Relaxed structures: Pd5Te

One point defect at a time was put into Pd5Te: Pd vacancy (site 1 of 3); Te vacancy; O interstitial. The perfect cell has 36 atoms. Its lattice was held, and the atoms relaxed.

Pd5Te (Cmmm), relaxed in PBEsol:
{"group": "Cmmm", "cell": {"a": 4.054, "b": 11.498, "c": 4.008}, "sites": [["Pd", "2a", 0, 0, 0], ["Pd", "4i", 0, 0.3334, 0], ["Pd", "4j", 0, 0.1683, 0.5], ["Te", "2c", 0, 0.5, 0.5]]}

A neutral Pd vacancy (site 1 of 3) in Pd5Te (Cmmm), 36-atom cell, relaxed in r2SCAN:
{"group": "Cmmm", "cell": {"a": 11.432, "b": 12.407, "c": 8.12}, "sites": [["Pd", "2d", 0, 0, 0.5], ["Pd", "4g", 0.1714, 0.5, 0], ["Pd", "4h", 0.1783, 0.5, 0.5], ["Pd", "4i", 0, 0.3394, 0], ["Pd", "4j", 0, 0.3426, 0.5], ["Pd", "8o", 0.1567, 0, 0.2393], ["Pd", "8p", 0.1597, 0.1676, 0], ["Pd", "8q", 0.1609, 0.1698, 0.5], ["Pd", "16r", 0.1718, 0.3358, 0.2489], ["Te", "4l", 0, 0.5, 0.254], ["Te", "8n", 0, 0.1669, 0.2482]]}

A neutral Pd vacancy (site 1 of 3) in Pd5Te (Cmmm), 36-atom cell, relaxed in PBEsol:
{"group": "Cmmm", "cell": {"a": 11.498, "b": 12.161, "c": 8.017}, "sites": [["Pd", "2d", 0, 0, 0.5], ["Pd", "4g", 0.1706, 0.5, 0], ["Pd", "4h", 0.1716, 0.5, 0.5], ["Pd", "4i", 0, 0.3375, 0], ["Pd", "4j", 0, 0.3351, 0.5], ["Pd", "8o", 0.1605, 0, 0.2428], ["Pd", "8p", 0.1615, 0.1664, 0], ["Pd", "8q", 0.1649, 0.1671, 0.5], ["Pd", "16r", 0.1703, 0.3347, 0.2486], ["Te", "4l", 0, 0.5, 0.2533], ["Te", "8n", 0, 0.1658, 0.2475]]}

A neutral Te vacancy in Pd5Te (Cmmm), 36-atom cell, relaxed in r2SCAN:
{"group": "Cmmm", "cell": {"a": 11.432, "b": 12.407, "c": 8.12}, "sites": [["Pd", "4g", 0.1792, 0, 0], ["Pd", "4h", 0.1499, 0, 0.5], ["Pd", "4k", 0, 0, 0.2242], ["Pd", "8n", 0, 0.3448, 0.2657], ["Pd", "8o", 0.1703, 0.5, 0.2565], ["Pd", "8p", 0.1626, 0.332, 0], ["Pd", "8q", 0.1746, 0.3412, 0.5], ["Pd", "16r", 0.1628, 0.1681, 0.2509], ["Te", "2b", 0, 0.5, 0], ["Te", "4i", 0, 0.1713, 0], ["Te", "4j", 0, 0.1859, 0.5]]}

A neutral Te vacancy in Pd5Te (Cmmm), 36-atom cell, relaxed in PBEsol:
{"group": "Cmmm", "cell": {"a": 11.498, "b": 12.161, "c": 8.017}, "sites": [["Pd", "4g", 0.1768, 0, 0], ["Pd", "4h", 0.1543, 0, 0.5], ["Pd", "4k", 0, 0, 0.2287], ["Pd", "8n", 0, 0.344, 0.2643], ["Pd", "8o", 0.1701, 0.5, 0.2554], ["Pd", "8p", 0.1638, 0.3324, 0], ["Pd", "8q", 0.1726, 0.3399, 0.5], ["Pd", "16r", 0.1643, 0.1678, 0.2509], ["Te", "2b", 0, 0.5, 0], ["Te", "4i", 0, 0.1726, 0], ["Te", "4j", 0, 0.181, 0.5]]}

A neutral O interstitial in Pd5Te (Cmmm), 36-atom cell, relaxed in r2SCAN:
{"group": "Amm2", "cell": {"a": 8.12, "b": 12.407, "c": 11.432}, "sites": [["O", "2b", 0.5, 0, 0.7143], ["Pd", "2a", 0, 0, 0.1673], ["Pd", "2a", 0, 0, 0.4913], ["Pd", "2b", 0.5, 0, 0.1613], ["Pd", "2b", 0.5, 0, 0.4829], ["Pd", "4c", 0.2305, 0, 0.0033], ["Pd", "4c", 0.2418, 0, 0.6468], ["Pd", "4c", 0.2476, 0, 0.3259], ["Pd", "4d", 0, 0.1672, 0.6583], ["Pd", "4d", 0, 0.1689, 0.996], ["Pd", "4e", 0.5, 0.1679, 0.653], ["Pd", "4e", 0.5, 0.1757, 0.0006], ["Pd", "8f", 0.2472, 0.1707, 0.1648], ["Pd", "8f", 0.2472, 0.1688, 0.4867], ["Pd", "8f", 0.2544, 0.1562, 0.826], ["Te", "2a", 0, 0, 0.8173], ["Te", "2b", 0.5, 0, 0.8916], ["Te", "4d", 0, 0.1708, 0.3262], ["Te", "4e", 0.5, 0.1663, 0.3227]]}

A neutral O interstitial in Pd5Te (Cmmm), 36-atom cell, relaxed in PBEsol:
{"group": "Amm2", "cell": {"a": 8.017, "b": 12.161, "c": 11.498}, "sites": [["O", "2b", 0.5, 0, 0.7052], ["Pd", "2a", 0, 0, 0.1648], ["Pd", "2a", 0, 0, 0.493], ["Pd", "2b", 0.5, 0, 0.1624], ["Pd", "2b", 0.5, 0, 0.4831], ["Pd", "4c", 0.2341, 0, 0.0032], ["Pd", "4c", 0.2409, 0, 0.6483], ["Pd", "4c", 0.2455, 0, 0.3262], ["Pd", "4d", 0, 0.1676, 0.659], ["Pd", "4d", 0, 0.1684, 0.9948], ["Pd", "4e", 0.5, 0.169, 0.6539], ["Pd", "4e", 0.5, 0.174, 0.0014], ["Pd", "8f", 0.247, 0.1698, 0.1636], ["Pd", "8f", 0.2473, 0.1685, 0.4885], ["Pd", "8f", 0.2563, 0.1576, 0.8259], ["Te", "2a", 0, 0, 0.8215], ["Te", "2b", 0.5, 0, 0.8849], ["Te", "4d", 0, 0.1704, 0.3264], ["Te", "4e", 0.5, 0.1662, 0.3241]]}
